Mn6FeCo3Ge6 (P312)

This crystal was modelled from Mn3Fe2Ge3 (P63/mcm) by replacing 75% of the Fe by Co in an ordered pattern.

Method
Structure relaxed by PBEsol in the program VASP. Also run on that structure: r2SCAN (VASP). Relaxed separately: the machine-learned potential MACE-MPA-0.

Computing times, on virtual CPUs of a shared Intel Xeon server
Method | k-points | One run
PBEsol (VASP) | 6×6×7 | not given
r2SCAN (VASP) | 6×6×7 | not given
MACE-MPA-0 | n/a | under 1 s on 1 CPU
PBEsol+DMFT (w2dynamics) | 8×6×6 | 15 min on 16 CPUs
One run is the wall time to compute the 16-atom cell from scratch, at fixed geometry with those k-points, plus any analysis of its bands, orbitals and charges, which differs between methods. DMFT's k-points and times are for primitive cells, which can have fewer atoms, and one run covers its bands and all the iterations of its loop.

The formation energy's elemental references include antiferromagnetic fcc Mn. Bulk Mn6FeCo3Ge6 was computed with parallel spins. At its relaxed geometry under PBEsol, one antiparallel start ends about 50 meV per magnetic atom higher, and no other order was tried.

Structure
The crystal is trigonal (P312). Its primitive cell in extended XYZ format, in Å:
16
Lattice="6.9057 0 0 -3.4528 5.9805 0 0 0 4.8395" pbc="T T T"
Mn -1.846 5.967 1.228
Mn 1.846 5.967 3.612
Mn 0.792 1.398 3.612
Mn 2.638 4.596 1.228
Mn -0.792 1.398 1.228
Mn -2.638 4.596 3.612
Co 0 3.987 0
Co 3.453 1.993 0
Co 3.453 1.993 2.42
Fe 0 3.987 2.42
Ge 4.141 0.021 1.208
Ge 2.765 0.021 3.631
Ge 2.088 3.575 3.631
Ge 1.401 2.384 1.208
Ge 4.817 3.575 1.208
Ge 5.505 2.384 3.631

Stability
At 0 K, MACE-MPA-0 finds no imaginary vibration in a supercell of 32 atoms. Its PBEsol energy of mixing from Mn3Fe2Ge3 and Mn3Co2Ge3 in the P63/mcm structure is +8 meV/atom.

Properties
Property | PBEsol | MACE-MPA-0 | r2SCAN
Formation energy (eV/atom) | −0.136 | −0.162 | n/a
Spin moment per atom (μB) | 1.22 | n/a | 1.44
Volume per atom (Å³) | 12.49 | 12.94 | n/a
Bulk modulus (GPa) | n/a | 111 | n/a

It has no band gap in PBEsol, and the states at the Fermi level are mainly Mn d and Co d. Dynamical mean-field theory (PBEsol+DMFT in w2dynamics; U = 7.3 eV and J = 0.88 eV on Co d; U = 6.6 eV and J = 0.82 eV on Fe d; U = 6 eV and J = 0.76 eV on Mn d) describes the paramagnet at 600 K. Such results depend on U and J. The paramagnet is a bad metal, in which d electrons of Mn scatter too strongly to form quasiparticles, so it has no mass enhancement. It has unscreened d moments of up to 2.7 μB.